Crystal record: AgCuFeO2 (Pnma)

The starting structure is that of NaCu2O2 (Pnma), with the Cu on one of its sites replaced by Fe, and Na replaced by Ag.

VASP relaxed the atoms and the lattice in PBE+U, with PBE PAW potentials (O, Fe_pv, Cu, Ag), a 520 eV cutoff, Gaussian smearing of 0.05 eV, U = 5.3 eV on Fe d and 3×8×2 k-points along the computed cell's own vectors. r2SCAN was run once at that geometry, with no U, from the same starting spins. The spins are collinear and spin–orbit coupling is left out, so no moment has an orbital part. An atom's moment is the part within a sphere round it, so the atoms' moments needn't add up to the cell's. In a test, such moments on V to Ni lay typically 0.2 to 0.4 μB from measured ordered moments. In a test, a search of spin orders like the one below ended with antiparallel spins for three in four known antiferromagnets, and with parallel ones for seven in eight ferromagnets.

Computing times, on virtual CPUs of a shared server
Method | k-points | Work | Runs | Total CPU time
PBE+U (VASP) | 3×8×2 | 1 cell of 20 atoms, relaxed | 8 | 5.7 h
r2SCAN (VASP) | 3×8×2 | 1 cell of 20 atoms, fixed geometry | 1 | 66 min
A total includes any relaxation, mostly from another method's geometry, and further runs for band edges, spin states, other properties or references, whose cells and meshes can differ.

The atoms moved far, or the cell changed much in shape, as it relaxed. So its bonds may not be those of the starting structure. In a metal, r2SCAN tends to overstate moments. The PBE+U formation energy is against the pure elements, each relaxed by the same method but with no U on Fe. It includes the fitted corrections of Wang et al. (2021) that the Materials Project uses: −0.687 eV for each O and −2.256 eV for each Fe. In a test on known compounds, such values lay typically 0.05 eV per atom from measured enthalpies, and over 0.18 in one case of ten. It doesn't show whether the crystal is stable against other compounds.

The crystal is orthorhombic (Pnma). Its 20-atom cell in POSCAR format:
AgCuFeO2
1.0
8.5443 0 0
0 3.0573 0
0 0 10.2736
O Fe Cu Ag
8 4 4 4
Direct
0.2877 0.75 0.5673
0.7123 0.25 0.4327
0.7877 0.75 0.9327
0.2123 0.25 0.0673
0.9721 0.75 0.6092
0.0279 0.25 0.3908
0.4721 0.75 0.8908
0.5279 0.25 0.1092
0.8684 0.75 0.4166
0.1316 0.25 0.5834
0.3684 0.75 0.0834
0.6316 0.25 0.9166
0.3845 0.75 0.7281
0.6155 0.25 0.2719
0.8845 0.75 0.7719
0.1155 0.25 0.2281
0.3595 0.75 0.3541
0.6405 0.25 0.6459
0.8595 0.75 0.1459
0.1405 0.25 0.8541

Spin moments in μB, in the same order of atoms:
PBE+U: 0.10 0.10 −0.10 −0.10 0.11 0.11 −0.11 −0.11 3.96 3.96 −3.96 −3.96 0.00 0.00 0.00 0.00 0.03 0.03 −0.03 −0.03
r2SCAN: 0.18 0.18 −0.18 −0.18 0.19 0.19 −0.19 −0.19 3.85 3.85 −3.85 −3.85 0.02 0.02 −0.02 −0.02 0.05 0.05 −0.05 −0.05

Net spin moment of the 20-atom cell: PBE+U gives 0.00 μB, r2SCAN gives 0.00 μB
Formation energy: PBE+U gives −0.863 eV/atom
Volume: PBE+U gives 13.42 Å³ per atom

In PBE+U the state given has antiparallel spins that cancel, and no gap or one of under 0.1 eV. Its spins started with sizes of 5 μB on Fe. The crystal was first relaxed from a start with parallel spins, and two other patterns of signs were then tried at that geometry. The lower lay 4 meV per atom of Fe below the first state, so it was relaxed in its turn and is the one given. The first had parallel spins, with a net moment of 16.80 μB for this cell. So small a difference leaves the true order open. The relaxation kept the symmetry of the atoms and their starting spins. Any distortions of under 0.02 Å were then averaged out.